Relaxed structures: GaAl3AsSb3

Hydrostatic pressure was applied to GaAl3AsSb3. The atoms and the lattice relaxed at each pressure.

GaAl3AsSb3 (Amm2), relaxed in HSE06 (our DFT code):
{"group": "Amm2", "cell": {"a": 4.282, "b": 8.556, "c": 12.087}, "sites": [["Al", "2a", 0, 0, 0.5011], ["Al", "4e", 0.5, 0.2384, 0.2453], ["As", "2b", 0.5, 0, 0.1243], ["Ga", "2a", 0, 0, 0.0073], ["Sb", "2b", 0.5, 0, 0.627], ["Sb", "4d", 0, 0.2495, 0.3749]]}

GaAl3AsSb3 (Amm2), relaxed in N12 (VASP):
{"group": "Amm2", "cell": {"a": 4.251, "b": 8.494, "c": 11.999}, "sites": [["Al", "2a", 0, 0, 0.502], ["Al", "4e", 0.5, 0.2367, 0.2449], ["As", "2b", 0.5, 0, 0.1238], ["Ga", "2a", 0, 0, 0.007], ["Sb", "2b", 0.5, 0, 0.6282], ["Sb", "4d", 0, 0.2482, 0.3746]]}

GaAl3AsSb3 (Amm2), relaxed in PBEsol+D3(BJ) (GPAW):
{"group": "Amm2", "cell": {"a": 4.231, "b": 8.455, "c": 11.928}, "sites": [["Al", "2a", 0, 0, 0.5015], ["Al", "4e", 0.5, 0.2374, 0.2452], ["As", "2b", 0.5, 0, 0.1232], ["Ga", "2a", 0, 0, 0.0069], ["Sb", "2b", 0.5, 0, 0.6281], ["Sb", "4d", 0, 0.2499, 0.375]]}

GaAl3AsSb3 (Amm2), relaxed in PBE0 (our DFT code):
{"group": "Amm2", "cell": {"a": 4.276, "b": 8.548, "c": 12.091}, "sites": [["Al", "2a", 0, 0, 0.5009], ["Al", "4e", 0.5, 0.2385, 0.2453], ["As", "2b", 0.5, 0, 0.1243], ["Ga", "2a", 0, 0, 0.0074], ["Sb", "2b", 0.5, 0, 0.6269], ["Sb", "4d", 0, 0.2497, 0.3749]]}

GaAl3AsSb3 (Amm2), relaxed in rev-vdW-DF2 (CP2K):
{"group": "Amm2", "cell": {"a": 4.334, "b": 8.636, "c": 12.208}, "sites": [["Al", "2a", 0, 0, 0.4972], ["Al", "4e", 0.5, 0.2419, 0.2453], ["As", "2b", 0.5, 0, 0.128], ["Ga", "2a", 0, 0, 0.0124], ["Sb", "2b", 0.5, 0, 0.6231], ["Sb", "4d", 0, 0.2476, 0.8743]]}

GaAl3AsSb3 (Amm2), at 1 GPa, relaxed in HSE06 (our DFT code):
{"group": "Amm2", "cell": {"a": 4.258, "b": 8.511, "c": 12.02}, "sites": [["Al", "2a", 0, 0, 0.5011], ["Al", "4e", 0.5, 0.2382, 0.2452], ["As", "2b", 0.5, 0, 0.1241], ["Ga", "2a", 0, 0, 0.0074], ["Sb", "2b", 0.5, 0, 0.6272], ["Sb", "4d", 0, 0.2497, 0.3749]]}

GaAl3AsSb3 (Amm2), at 1 GPa, relaxed in PBEsol (our DFT code):
{"group": "Amm2", "cell": {"a": 4.247, "b": 8.493, "c": 11.986}, "sites": [["Al", "2a", 0, 0, 0.5012], ["Al", "4e", 0.5, 0.2374, 0.2451], ["As", "2b", 0.5, 0, 0.1232], ["Ga", "2a", 0, 0, 0.0075], ["Sb", "2b", 0.5, 0, 0.6279], ["Sb", "4d", 0, 0.2499, 0.8751]]}

GaAl3AsSb3 (Amm2), at 1 GPa, relaxed in r2SCAN (our DFT code):
{"group": "Amm2", "cell": {"a": 4.261, "b": 8.515, "c": 12.024}, "sites": [["Al", "2a", 0, 0, 0.5012], ["Al", "4e", 0.5, 0.238, 0.2451], ["As", "2b", 0.5, 0, 0.124], ["Ga", "2a", 0, 0, 0.0073], ["Sb", "2b", 0.5, 0, 0.6273], ["Sb", "4d", 0, 0.2497, 0.375]]}

GaAl3AsSb3 (Amm2), at 1 GPa, relaxed in N12 (VASP):
{"group": "Amm2", "cell": {"a": 4.226, "b": 8.448, "c": 11.929}, "sites": [["Al", "2a", 0, 0, 0.5019], ["Al", "4e", 0.5, 0.2366, 0.2449], ["As", "2b", 0.5, 0, 0.1236], ["Ga", "2a", 0, 0, 0.0071], ["Sb", "2b", 0.5, 0, 0.6283], ["Sb", "4d", 0, 0.2485, 0.3746]]}

GaAl3AsSb3 (Amm2), at 1 GPa, relaxed in PBEsol+D3(BJ) (GPAW):
{"group": "Amm2", "cell": {"a": 4.208, "b": 8.413, "c": 11.861}, "sites": [["Al", "2a", 0, 0, 0.5018], ["Al", "4e", 0.5, 0.2369, 0.2451], ["As", "2b", 0.5, 0, 0.1227], ["Ga", "2a", 0, 0, 0.0066], ["Sb", "2b", 0.5, 0, 0.6286], ["Sb", "4d", 0, 0.2497, 0.375]]}

GaAl3AsSb3 (Amm2), at 1 GPa, relaxed in PBE0 (our DFT code):
{"group": "Amm2", "cell": {"a": 4.252, "b": 8.504, "c": 12.026}, "sites": [["Al", "2a", 0, 0, 0.501], ["Al", "4e", 0.5, 0.2383, 0.2452], ["As", "2b", 0.5, 0, 0.1241], ["Ga", "2a", 0, 0, 0.0075], ["Sb", "2b", 0.5, 0, 0.6271], ["Sb", "4d", 0, 0.2499, 0.375]]}

GaAl3AsSb3 (Amm2), at 1 GPa, relaxed in rev-vdW-DF2 (CP2K):
{"group": "Amm2", "cell": {"a": 4.306, "b": 8.583, "c": 12.13}, "sites": [["Al", "2a", 0, 0, 0.4973], ["Al", "4e", 0.5, 0.2416, 0.2453], ["As", "2b", 0.5, 0, 0.1278], ["Ga", "2a", 0, 0, 0.0122], ["Sb", "2b", 0.5, 0, 0.6233], ["Sb", "4d", 0, 0.2474, 0.8744]]}

GaAl3AsSb3 (Amm2), at 2 GPa, relaxed in HSE06 (our DFT code):
{"group": "Amm2", "cell": {"a": 4.235, "b": 8.469, "c": 11.958}, "sites": [["Al", "2a", 0, 0, 0.5012], ["Al", "4e", 0.5, 0.238, 0.2452], ["As", "2b", 0.5, 0, 0.1238], ["Ga", "2a", 0, 0, 0.0074], ["Sb", "2b", 0.5, 0, 0.6274], ["Sb", "4d", 0, 0.2498, 0.3749]]}

GaAl3AsSb3 (Amm2), at 2 GPa, relaxed in PBEsol (our DFT code):
{"group": "Amm2", "cell": {"a": 4.224, "b": 8.449, "c": 11.92}, "sites": [["Al", "2a", 0, 0, 0.5014], ["Al", "4e", 0.5, 0.237, 0.245], ["As", "2b", 0.5, 0, 0.1228], ["Ga", "2a", 0, 0, 0.0074], ["Sb", "2b", 0.5, 0, 0.6282], ["Sb", "4d", 0, 0.2499, 0.8751]]}

GaAl3AsSb3 (Amm2), at 2 GPa, relaxed in r2SCAN (our DFT code):
{"group": "Amm2", "cell": {"a": 4.238, "b": 8.473, "c": 11.961}, "sites": [["Al", "2a", 0, 0, 0.5014], ["Al", "4e", 0.5, 0.2377, 0.2451], ["As", "2b", 0.5, 0, 0.1237], ["Ga", "2a", 0, 0, 0.0073], ["Sb", "2b", 0.5, 0, 0.6276], ["Sb", "4d", 0, 0.2498, 0.375]]}

GaAl3AsSb3 (Amm2), at 2 GPa, relaxed in N12 (VASP):
{"group": "Amm2", "cell": {"a": 4.204, "b": 8.406, "c": 11.863}, "sites": [["Al", "2a", 0, 0, 0.502], ["Al", "4e", 0.5, 0.2365, 0.2449], ["As", "2b", 0.5, 0, 0.1234], ["Ga", "2a", 0, 0, 0.0072], ["Sb", "2b", 0.5, 0, 0.6285], ["Sb", "4d", 0, 0.2487, 0.3746]]}

GaAl3AsSb3 (Amm2), at 2 GPa, relaxed in PBEsol+D3(BJ) (GPAW):
{"group": "Amm2", "cell": {"a": 4.187, "b": 8.373, "c": 11.798}, "sites": [["Al", "2a", 0, 0, 0.5024], ["Al", "4e", 0.5, 0.2363, 0.2451], ["As", "2b", 0.5, 0, 0.1221], ["Ga", "2a", 0, 0, 0.0061], ["Sb", "2b", 0.5, 0, 0.6293], ["Sb", "4d", 0, 0.2493, 0.375]]}

GaAl3AsSb3 (Amm2), at 2 GPa, relaxed in PBE0 (our DFT code):
{"group": "Amm2", "cell": {"a": 4.23, "b": 8.462, "c": 11.964}, "sites": [["Al", "2a", 0, 0, 0.501], ["Al", "4e", 0.5, 0.238, 0.2452], ["As", "2b", 0.5, 0, 0.1238], ["Ga", "2a", 0, 0, 0.0075], ["Sb", "2b", 0.5, 0, 0.6273], ["Sb", "4d", 0, 0.25, 0.375]]}

GaAl3AsSb3 (Amm2), at 2 GPa, relaxed in rev-vdW-DF2 (CP2K):
{"group": "Amm2", "cell": {"a": 4.281, "b": 8.535, "c": 12.059}, "sites": [["Al", "2a", 0, 0, 0.4972], ["Al", "4e", 0.5, 0.2416, 0.2453], ["As", "2b", 0.5, 0, 0.1277], ["Ga", "2a", 0, 0, 0.0123], ["Sb", "2b", 0.5, 0, 0.6234], ["Sb", "4d", 0, 0.2471, 0.8744]]}

GaAl3AsSb3 (Amm2), at 4 GPa, relaxed in HSE06 (our DFT code):
{"group": "Amm2", "cell": {"a": 4.195, "b": 8.393, "c": 11.845}, "sites": [["Al", "2a", 0, 0, 0.5014], ["Al", "4e", 0.5, 0.2374, 0.2451], ["As", "2b", 0.5, 0, 0.1233], ["Ga", "2a", 0, 0, 0.0073], ["Sb", "2b", 0.5, 0, 0.6279], ["Sb", "4d", 0, 0.2499, 0.375]]}

GaAl3AsSb3 (Amm2), at 4 GPa, relaxed in PBEsol (our DFT code):
{"group": "Amm2", "cell": {"a": 4.183, "b": 8.372, "c": 11.796}, "sites": [["Al", "2a", 0, 0, 0.5022], ["Al", "4e", 0.5, 0.2359, 0.2449], ["As", "2b", 0.5, 0, 0.1218], ["Ga", "2a", 0, 0, 0.0068], ["Sb", "2b", 0.5, 0, 0.6293], ["Sb", "4d", 0, 0.2497, 0.3751]]}

GaAl3AsSb3 (Amm2), at 4 GPa, relaxed in r2SCAN (our DFT code):
{"group": "Amm2", "cell": {"a": 4.197, "b": 8.396, "c": 11.847}, "sites": [["Al", "2a", 0, 0, 0.5015], ["Al", "4e", 0.5, 0.2372, 0.2449], ["As", "2b", 0.5, 0, 0.1231], ["Ga", "2a", 0, 0, 0.0072], ["Sb", "2b", 0.5, 0, 0.6281], ["Sb", "4d", 0, 0.25, 0.3751]]}

GaAl3AsSb3 (Amm2), at 4 GPa, relaxed in N12 (VASP):
{"group": "Amm2", "cell": {"a": 4.162, "b": 8.328, "c": 11.748}, "sites": [["Al", "2a", 0, 0, 0.502], ["Al", "4e", 0.5, 0.2363, 0.2448], ["As", "2b", 0.5, 0, 0.1231], ["Ga", "2a", 0, 0, 0.0072], ["Sb", "2b", 0.5, 0, 0.6287], ["Sb", "4d", 0, 0.249, 0.3747]]}

GaAl3AsSb3 (Amm2), at 4 GPa, relaxed in PBEsol+D3(BJ) (GPAW):
{"group": "Amm2", "cell": {"a": 4.149, "b": 8.301, "c": 11.689}, "sites": [["Al", "2a", 0, 0, 0.5034], ["Al", "4e", 0.5, 0.2352, 0.2449], ["As", "2b", 0.5, 0, 0.121], ["Ga", "2a", 0, 0, 0.0053], ["Sb", "2b", 0.5, 0, 0.6305], ["Sb", "4d", 0, 0.2486, 0.375]]}

GaAl3AsSb3 (Amm2), at 4 GPa, relaxed in PBE0 (our DFT code):
{"group": "Amm2", "cell": {"a": 4.189, "b": 8.387, "c": 11.853}, "sites": [["Al", "2a", 0, 0, 0.5012], ["Al", "4e", 0.5, 0.2375, 0.245], ["As", "2b", 0.5, 0, 0.1233], ["Ga", "2a", 0, 0, 0.0075], ["Sb", "2b", 0.5, 0, 0.6278], ["Sb", "4d", 0, 0.2499, 0.8751]]}

GaAl3AsSb3 (Amm2), at 4 GPa, relaxed in rev-vdW-DF2 (CP2K):
{"group": "Amm2", "cell": {"a": 4.236, "b": 8.45, "c": 11.932}, "sites": [["Al", "2a", 0, 0, 0.4972], ["Al", "4e", 0.5, 0.2413, 0.2452], ["As", "2b", 0.5, 0, 0.1274], ["Ga", "2a", 0, 0, 0.0124], ["Sb", "2b", 0.5, 0, 0.6237], ["Sb", "4d", 0, 0.2467, 0.8745]]}
